Relaxed structures: PbS

One point defect at a time was put into PbS: S vacancy; Pb vacancy; Li interstitial. The perfect cell has 32 atoms. Its lattice was held, and the atoms relaxed.

A neutral S vacancy in PbS (Fm-3m), 32-atom cell, relaxed in r2SCAN (VASP):
{"group": "Im-3m", "cell": {"a": 11.947}, "sites": [["Pb", "8c", 0.25, 0.25, 0.25], ["Pb", "12d", 0, 0.25, 0.5], ["Pb", "12e", 0, 0, 0.2447], ["S", "6b", 0, 0, 0.5], ["S", "24h", 0, 0.2496, 0.2496]]}

A neutral S vacancy in PbS (Fm-3m), 32-atom cell, relaxed in rSCAN (VASP):
{"group": "Im-3m", "cell": {"a": 11.907}, "sites": [["Pb", "8c", 0.25, 0.25, 0.25], ["Pb", "12d", 0, 0.25, 0.5], ["Pb", "12e", 0, 0, 0.2452], ["S", "6b", 0, 0, 0.5], ["S", "24h", 0, 0.2497, 0.2497]]}

A neutral Pb vacancy in PbS (Fm-3m), 32-atom cell, relaxed in rSCAN (VASP):
{"group": "Im-3m", "cell": {"a": 11.907}, "sites": [["Pb", "6b", 0, 0, 0.5], ["Pb", "24h", 0, 0.2454, 0.2454], ["S", "8c", 0.25, 0.25, 0.25], ["S", "12d", 0, 0.25, 0.5], ["S", "12e", 0, 0, 0.2553]]}

A neutral Li interstitial in PbS (Fm-3m), 32-atom cell, relaxed in r2SCAN (VASP):
{"group": "I-43m", "cell": {"a": 11.947}, "sites": [["Li", "2a", 0, 0, 0], ["Pb", "8c", 0.1407, 0.1407, 0.1407], ["Pb", "24g", 0.1213, 0.1213, 0.63], ["S", "8c", 0.1201, 0.1201, 0.8799], ["S", "24g", 0.1204, 0.3716, 0.6284]]}

A neutral Li interstitial in PbS (Fm-3m), 32-atom cell, relaxed in PBEsol (Quantum ESPRESSO):
{"group": "I-43m", "cell": {"a": 11.806}, "sites": [["Li", "2a", 0, 0, 0], ["Pb", "8c", 0.14, 0.14, 0.86], ["Pb", "24g", 0.1214, 0.1214, 0.3703], ["S", "8c", 0.1199, 0.1199, 0.1199], ["S", "24g", 0.1197, 0.3719, 0.3719]]}

A neutral Li interstitial in PbS (Fm-3m), 32-atom cell, relaxed in rSCAN (VASP):
{"group": "I-43m", "cell": {"a": 11.907}, "sites": [["Li", "2a", 0, 0, 0], ["Pb", "8c", 0.1402, 0.1402, 0.8598], ["Pb", "24g", 0.1214, 0.1214, 0.3703], ["S", "8c", 0.12, 0.12, 0.12], ["S", "24g", 0.1202, 0.3716, 0.3716]]}
